BaCaPtGa (R3m)

BaCaPtGa was built from BaCaIrGa (R3m) by replacing Ir by Pt.

How was it computed?
Our DFT code relaxed the cell in r2SCAN, with our DFT code's soft PAW datasets, plane waves to 500 eV, Gaussian smearing of 0.1 eV. A copy was also relaxed with PBEsol (our DFT code).

Computing times, on virtual CPUs of a shared AMD EPYC server
Method | k-points | One run
r2SCAN (our DFT code) | 9×9×9 | 80 s on 1 CPU
PBEsol (our DFT code) | 9×9×9 | 52 s on 1 CPU
TM (VASP) | 9×9×9 | not given
r2SCAN+SOC (our DFT code) | 9×9×9 | 2.7 min on 1 CPU
HSE06 (our DFT code) | 7×7×7 | 42 s on 4 CPUs
One run is the wall time to compute the 4-atom cell from scratch, at fixed geometry with those k-points, plus any analysis of its bands, orbitals and charges, which differs between methods.

The plasma energy is the unscreened one, from the bands' slopes on the Fermi surface, which was sampled on a fine grid of its own, and not on the k-mesh. It is not the plasmon's energy, which is shifted by transitions between bands. Among metals that have been measured, Drude fits to optical data mostly come within 10% of such values for simple and noble metals. They are up to about 40% lower for transition metals and their compounds, and lower still for strongly correlated ones. The mean over directions is a root mean square. Spin-orbit coupling can matter with Pt: in tests on metals with 5d elements, it lowered the plasma energy by 5% typically and 17% at most. The resistivity is only the part that phonons cause in a perfect, ordered crystal, by the Boltzmann equation with harmonic phonons and no thermal expansion. In tests, half of 74 compounds measured 1.1 to 2 times r2SCAN's value, or 1.2 to 2.1 times PBEsol's, in part from their defects. A quarter measured more, carbides often several times as much, and a few about a third less than was computed. Spin-orbit coupling is left out, and can matter with Pt: in tests with Ta, W, Re, Ir and Pt, leaving it out put the resistivity 4 to 36% low. The mean over directions is the inverse of the mean conductivity, and is near a polycrystal's value.

Where are the atoms?
The crystal is trigonal, R3m (No. 160, hexagonal axes), with a = 4.447 Å, c = 23.445 Å. Its sites are Ca 3a (0, 0, 0.1669); Ga 3a (0, 0, 0.4285); Ba 3a (0, 0, 0.0017); Pt 3a (0, 0, 0.7609).

What is known of its stability?
At 0 K, r2SCAN finds no imaginary vibration in a supercell of 256 atoms.

What does the calculation predict?
Property | Method and value
Formation energy (eV/atom) | r2SCAN gives −0.725, PBEsol gives −0.650
Volume per atom (Å³) | r2SCAN gives 33.47, PBEsol gives 31.87
Resistivity from phonons at 300 K (mean over directions), in μΩ cm | r2SCAN gives 59.4, PBEsol gives 63.6
Drude plasma energy (mean over directions), in eV | r2SCAN gives 3.50, PBEsol gives 3.30

It has no band gap in r2SCAN. It has none in HSE06 either.